Relaxed structures: TiMoN2

Shear strain was applied to TiMoN2 between [1-100] and [0001]. The strain is the decrease of the right angle between them, in hundredths of a radian. Indices refer to the conventional cell of the ordered crystal (P63/mmc). Only the atoms relaxed in the strained cells.

TiMoN2 (P63/mmc), +0.75% shear strain between [1-100] and [0001], relaxed in r2SCAN (VASP):
{"group": "C2/m", "cell": {"a": 4.957, "b": 2.862, "c": 11.114, "beta": 90.43}, "sites": [["Mo", "4i", 0, 0, 0.75], ["N", "4i", 0.1663, 0.5, 0.1259], ["N", "4i", 0.1669, 0.5, 0.3741], ["Ti", "2a", 0, 0, 0], ["Ti", "2c", 0, 0, 0.5]]}

TiMoN2 (P63/mmc), +0.75% shear strain between [1-100] and [0001], relaxed in PBEsol (VASP):
{"group": "C2/m", "cell": {"a": 4.913, "b": 2.836, "c": 11.071, "beta": 90.43}, "sites": [["Mo", "4i", 0, 0, 0.75], ["N", "4i", 0.1663, 0.5, 0.1266], ["N", "4i", 0.167, 0.5, 0.3734], ["Ti", "2a", 0, 0, 0], ["Ti", "2c", 0, 0, 0.5]]}

TiMoN2 (P63/mmc), +1.5% shear strain between [1-100] and [0001], relaxed in r2SCAN (VASP):
{"group": "C2/m", "cell": {"a": 4.957, "b": 2.862, "c": 11.114, "beta": 90.86}, "sites": [["Mo", "4i", 0.0001, 0, 0.75], ["N", "4i", 0.166, 0.5, 0.1259], ["N", "4i", 0.1672, 0.5, 0.3741], ["Ti", "2a", 0, 0, 0], ["Ti", "2c", 0, 0, 0.5]]}

TiMoN2 (P63/mmc), +1.5% shear strain between [1-100] and [0001], relaxed in PBEsol (VASP):
{"group": "C2/m", "cell": {"a": 4.913, "b": 2.836, "c": 11.071, "beta": 90.86}, "sites": [["Mo", "4i", 0.0001, 0, 0.75], ["N", "4i", 0.1658, 0.5, 0.1266], ["N", "4i", 0.1672, 0.5, 0.3734], ["Ti", "2a", 0, 0, 0], ["Ti", "2c", 0, 0, 0.5]]}

TiMoN2 (P63/mmc), +2.25% shear strain between [1-100] and [0001], relaxed in r2SCAN (VASP):
{"group": "C2/m", "cell": {"a": 4.957, "b": 2.862, "c": 11.115, "beta": 91.29}, "sites": [["Mo", "4i", 0.0001, 0, 0.75], ["N", "4i", 0.1655, 0.5, 0.1259], ["N", "4i", 0.1673, 0.5, 0.3741], ["Ti", "2a", 0, 0, 0], ["Ti", "2c", 0, 0, 0.5]]}

TiMoN2 (P63/mmc), +2.25% shear strain between [1-100] and [0001], relaxed in PBEsol (VASP):
{"group": "C2/m", "cell": {"a": 4.913, "b": 2.836, "c": 11.072, "beta": 91.29}, "sites": [["Mo", "4i", 0.0002, 0, 0.75], ["N", "4i", 0.1653, 0.5, 0.1266], ["N", "4i", 0.1674, 0.5, 0.3734], ["Ti", "2a", 0, 0, 0], ["Ti", "2c", 0, 0, 0.5]]}
